Relaxed structures: InGa3B2N6

In InGa3B2N6, every N atom was replaced by P, As or Sb. Each began in the structure of InGa3B2N6, and the atoms and the lattice relaxed within its symmetry.

InGa3B2N6 (P3m1), unstable to distortion according to a learned potential, relaxed in PBEsol (VASP):
{"group": "P3m1", "cell": {"a": 3.043, "c": 15.185}, "sites": [["B", "1c", "2/3", "1/3", 0.0139], ["B", "1c", "2/3", "1/3", 0.3232], ["Ga", "1a", 0, 0, 0.1619], ["Ga", "1a", 0, 0, 0.8523], ["Ga", "1c", "2/3", "1/3", 0.6774], ["In", "1a", 0, 0, 0.4892], ["N", "1a", 0, 0, 0.2887], ["N", "1a", 0, 0, 0.6284], ["N", "1a", 0, 0, 0.9792], ["N", "1c", "2/3", "1/3", 0.1126], ["N", "1c", "2/3", "1/3", 0.4205], ["N", "1c", "2/3", "1/3", 0.8028]]}

InGa3B2N6 (P3m1), unstable to distortion according to a learned potential, relaxed in optB88-vdW (SIESTA):
{"group": "P3m1", "cell": {"a": 3.087, "c": 15.395}, "sites": [["B", "1c", "2/3", "1/3", 0.0141], ["B", "1c", "2/3", "1/3", 0.3234], ["Ga", "1a", 0, 0, 0.1618], ["Ga", "1a", 0, 0, 0.8521], ["Ga", "1c", "2/3", "1/3", 0.6774], ["In", "1a", 0, 0, 0.489], ["N", "1a", 0, 0, 0.2887], ["N", "1a", 0, 0, 0.6284], ["N", "1a", 0, 0, 0.9791], ["N", "1c", "2/3", "1/3", 0.1126], ["N", "1c", "2/3", "1/3", 0.4207], ["N", "1c", "2/3", "1/3", 0.8028]]}

InGa3B2Sb6 (P3m1), relaxed in optB88-vdW (SIESTA):
{"group": "P3m1", "cell": {"a": 4.227, "c": 21.3}, "sites": [["B", "1c", "2/3", "1/3", 0.0065], ["B", "1c", "2/3", "1/3", 0.3236], ["Ga", "1a", 0, 0, 0.1641], ["Ga", "1a", 0, 0, 0.8469], ["Ga", "1c", "2/3", "1/3", 0.6739], ["In", "1a", 0, 0, 0.4937], ["Sb", "1a", 0, 0, 0.2907], ["Sb", "1a", 0, 0, 0.627], ["Sb", "1a", 0, 0, 0.9736], ["Sb", "1c", "2/3", "1/3", 0.1168], ["Sb", "1c", "2/3", "1/3", 0.4331], ["Sb", "1c", "2/3", "1/3", 0.8001]]}
